Computed properties of Mg3CuSi2O8 (R-3m)

This crystal was derived from Mg3ZnSi2O8 (R-3m; itself made from Mg2SiO4 by substitution) by replacing Zn by Cu.

PBE: plane-wave DFT (VASP), gave the structure
MACE-MPA-0: machine-learned potential, relaxed for itself

Computing times, on virtual CPUs of a shared server
Method | k-points | One run
PBE (VASP) | 7×7×7 | 3.3 min on 4 CPUs
MACE-MPA-0 | n/a | under 1 s on 1 CPU
One run is the wall time to compute the 14-atom cell from scratch, at fixed geometry with those k-points, plus any analysis of its bands, orbitals and charges, which differs between methods.

The density of states is a broadened average over interpolated bands, and can be 20% or more from the value at the Fermi level itself. PBE often misses the gap of magnetic compounds like this one. The spins were started parallel, and another order may lie lower.

Property | PBE | MACE-MPA-0
Formation energy (eV/atom) | −2.423 | −2.554
Spin moment per atom (μB) | 0.07 | n/a
Volume per atom (Å³) | 9.70 | 9.80
Bulk modulus (GPa) | n/a | 174
Density of states within 0.4 eV of E_F (states/eV per atom) | 0.17 | n/a

It has no band gap in PBE, and the states at the Fermi level are mainly Cu d and O p.

At 0 K, MACE-MPA-0 finds no imaginary vibration at the zone centre.

data_Mg3CuSi2O8
_symmetry_space_group_name_H-M 'R-3m'
_symmetry_Int_Tables_number 166
_cell_length_a 5.817
_cell_length_b 5.817
_cell_length_c 13.906
_cell_angle_alpha 90
_cell_angle_beta 90
_cell_angle_gamma 120
loop_
_atom_site_label
_atom_site_fract_x
_atom_site_fract_y
_atom_site_fract_z
O1 0.1768 0.3536 0.0818
O2 0 0 0.2535
Mg1 0 0.5 0.5
Si1 0 0 0.3737
Cu1 0 0 0